Relaxed structures: Zr4N3

Biaxial strain was applied to Zr4N3 in the (0001) plane. Positive strain is tensile. The atoms and the rest of the lattice relaxed, so that the only stress is the imposed one.

Zr4N3 (R3m), relaxed in LDA (CP2K):
{"group": "R3m", "cell": {"a": 3.186, "c": 31.6}, "sites": [["N", "3a", 0, 0, 0.085], ["N", "3a", 0, 0, 0.5], ["N", "3a", 0, 0, 0.9982], ["Zr", "3a", 0, 0, 0.2077], ["Zr", "3a", 0, 0, 0.3746], ["Zr", "3a", 0, 0, 0.6261], ["Zr", "3a", 0, 0, 0.7936]]}

Zr4N3 (R3m), -1.6% biaxial strain in the (0001) plane, relaxed in r2SCAN (VASP):
{"group": "R3m", "cell": {"a": 3.185, "c": 32.406}, "sites": [["N", "3a", 0, 0, 0.0017], ["N", "3a", 0, 0, 0.5008], ["N", "3a", 0, 0, 0.9145], ["Zr", "3a", 0, 0, 0.2065], ["Zr", "3a", 0, 0, 0.3744], ["Zr", "3a", 0, 0, 0.6254], ["Zr", "3a", 0, 0, 0.7916]]}

Zr4N3 (R3m), -1.6% biaxial strain in the (0001) plane, relaxed in PBEsol (VASP):
{"group": "R3m", "cell": {"a": 3.159, "c": 32.143}, "sites": [["N", "3a", 0, 0, 0.0849], ["N", "3a", 0, 0, 0.4999], ["N", "3a", 0, 0, 0.9983], ["Zr", "3a", 0, 0, 0.208], ["Zr", "3a", 0, 0, 0.3745], ["Zr", "3a", 0, 0, 0.6258], ["Zr", "3a", 0, 0, 0.7936]]}

Zr4N3 (R3m), -1.6% biaxial strain in the (0001) plane, relaxed in LDA (CP2K):
{"group": "R3m", "cell": {"a": 3.135, "c": 31.934}, "sites": [["N", "3a", 0, 0, 0.0849], ["N", "3a", 0, 0, 0.5], ["N", "3a", 0, 0, 0.9984], ["Zr", "3a", 0, 0, 0.2079], ["Zr", "3a", 0, 0, 0.3745], ["Zr", "3a", 0, 0, 0.6258], ["Zr", "3a", 0, 0, 0.7935]]}

Zr4N3 (R3m), -0.8% biaxial strain in the (0001) plane, relaxed in r2SCAN (VASP):
{"group": "R3m", "cell": {"a": 3.211, "c": 32.249}, "sites": [["N", "3a", 0, 0, 0.0017], ["N", "3a", 0, 0, 0.5008], ["N", "3a", 0, 0, 0.9145], ["Zr", "3a", 0, 0, 0.2065], ["Zr", "3a", 0, 0, 0.3742], ["Zr", "3a", 0, 0, 0.6254], ["Zr", "3a", 0, 0, 0.7918]]}

Zr4N3 (R3m), -0.8% biaxial strain in the (0001) plane, relaxed in PBEsol (VASP):
{"group": "R3m", "cell": {"a": 3.184, "c": 31.981}, "sites": [["N", "3a", 0, 0, 0.0017], ["N", "3a", 0, 0, 0.5001], ["N", "3a", 0, 0, 0.915], ["Zr", "3a", 0, 0, 0.2064], ["Zr", "3a", 0, 0, 0.3741], ["Zr", "3a", 0, 0, 0.6255], ["Zr", "3a", 0, 0, 0.7922]]}

Zr4N3 (R3m), -0.8% biaxial strain in the (0001) plane, relaxed in LDA (CP2K):
{"group": "R3m", "cell": {"a": 3.16, "c": 31.768}, "sites": [["N", "3a", 0, 0, 0.0849], ["N", "3a", 0, 0, 0.5], ["N", "3a", 0, 0, 0.9983], ["Zr", "3a", 0, 0, 0.2078], ["Zr", "3a", 0, 0, 0.3745], ["Zr", "3a", 0, 0, 0.6259], ["Zr", "3a", 0, 0, 0.7935]]}

Zr4N3 (R3m), +0.8% biaxial strain in the (0001) plane, relaxed in r2SCAN (VASP):
{"group": "R3m", "cell": {"a": 3.263, "c": 31.923}, "sites": [["N", "3a", 0, 0, 0.0855], ["N", "3a", 0, 0, 0.4993], ["N", "3a", 0, 0, 0.998], ["Zr", "3a", 0, 0, 0.2077], ["Zr", "3a", 0, 0, 0.3747], ["Zr", "3a", 0, 0, 0.6264], ["Zr", "3a", 0, 0, 0.7935]]}

Zr4N3 (R3m), +0.8% biaxial strain in the (0001) plane, relaxed in PBEsol (VASP):
{"group": "R3m", "cell": {"a": 3.236, "c": 31.638}, "sites": [["N", "3a", 0, 0, 0.085], ["N", "3a", 0, 0, 0.5], ["N", "3a", 0, 0, 0.998], ["Zr", "3a", 0, 0, 0.2074], ["Zr", "3a", 0, 0, 0.3746], ["Zr", "3a", 0, 0, 0.6263], ["Zr", "3a", 0, 0, 0.7936]]}

Zr4N3 (R3m), +0.8% biaxial strain in the (0001) plane, relaxed in LDA (CP2K):
{"group": "R3m", "cell": {"a": 3.211, "c": 31.431}, "sites": [["N", "3a", 0, 0, 0.085], ["N", "3a", 0, 0, 0.5], ["N", "3a", 0, 0, 0.998], ["Zr", "3a", 0, 0, 0.2075], ["Zr", "3a", 0, 0, 0.3746], ["Zr", "3a", 0, 0, 0.6263], ["Zr", "3a", 0, 0, 0.7936]]}

Zr4N3 (R3m), +1.6% biaxial strain in the (0001) plane, relaxed in r2SCAN (VASP):
{"group": "R3m", "cell": {"a": 3.289, "c": 31.754}, "sites": [["N", "3a", 0, 0, 0.0022], ["N", "3a", 0, 0, 0.5005], ["N", "3a", 0, 0, 0.9146], ["Zr", "3a", 0, 0, 0.2064], ["Zr", "3a", 0, 0, 0.3733], ["Zr", "3a", 0, 0, 0.6253], ["Zr", "3a", 0, 0, 0.7927]]}

Zr4N3 (R3m), +1.6% biaxial strain in the (0001) plane, relaxed in PBEsol (VASP):
{"group": "R3m", "cell": {"a": 3.261, "c": 31.462}, "sites": [["N", "3a", 0, 0, 0.0021], ["N", "3a", 0, 0, 0.4999], ["N", "3a", 0, 0, 0.915], ["Zr", "3a", 0, 0, 0.2064], ["Zr", "3a", 0, 0, 0.3734], ["Zr", "3a", 0, 0, 0.6253], ["Zr", "3a", 0, 0, 0.7929]]}

Zr4N3 (R3m), +1.6% biaxial strain in the (0001) plane, relaxed in LDA (CP2K):
{"group": "R3m", "cell": {"a": 3.237, "c": 31.259}, "sites": [["N", "3a", 0, 0, 0.085], ["N", "3a", 0, 0, 0.5001], ["N", "3a", 0, 0, 0.9979], ["Zr", "3a", 0, 0, 0.2072], ["Zr", "3a", 0, 0, 0.3747], ["Zr", "3a", 0, 0, 0.6265], ["Zr", "3a", 0, 0, 0.7936]]}

Zr4N3 (R3m), +1.6% biaxial strain in the (0001) plane, other dimensions held, relaxed in r2SCAN (VASP):
{"group": "R3m", "cell": {"a": 3.289, "c": 32.083}, "sites": [["N", "3a", 0, 0, 0.002], ["N", "3a", 0, 0, 0.5008], ["N", "3a", 0, 0, 0.9145], ["Zr", "3a", 0, 0, 0.2065], ["Zr", "3a", 0, 0, 0.3731], ["Zr", "3a", 0, 0, 0.6252], ["Zr", "3a", 0, 0, 0.7928]]}

Zr4N3 (R3m), +1.6% biaxial strain in the (0001) plane, other dimensions held, relaxed in PBEsol (VASP):
{"group": "R3m", "cell": {"a": 3.261, "c": 31.813}, "sites": [["N", "3a", 0, 0, 0.0019], ["N", "3a", 0, 0, 0.5002], ["N", "3a", 0, 0, 0.915], ["Zr", "3a", 0, 0, 0.2065], ["Zr", "3a", 0, 0, 0.3731], ["Zr", "3a", 0, 0, 0.6253], ["Zr", "3a", 0, 0, 0.7931]]}

Zr4N3 (R3m), +1.6% biaxial strain in the (0001) plane, other dimensions held, relaxed in LDA (CP2K):
{"group": "R3m", "cell": {"a": 3.237, "c": 31.595}, "sites": [["N", "3a", 0, 0, 0.085], ["N", "3a", 0, 0, 0.4999], ["N", "3a", 0, 0, 0.9981], ["Zr", "3a", 0, 0, 0.207], ["Zr", "3a", 0, 0, 0.3747], ["Zr", "3a", 0, 0, 0.6268], ["Zr", "3a", 0, 0, 0.7935]]}
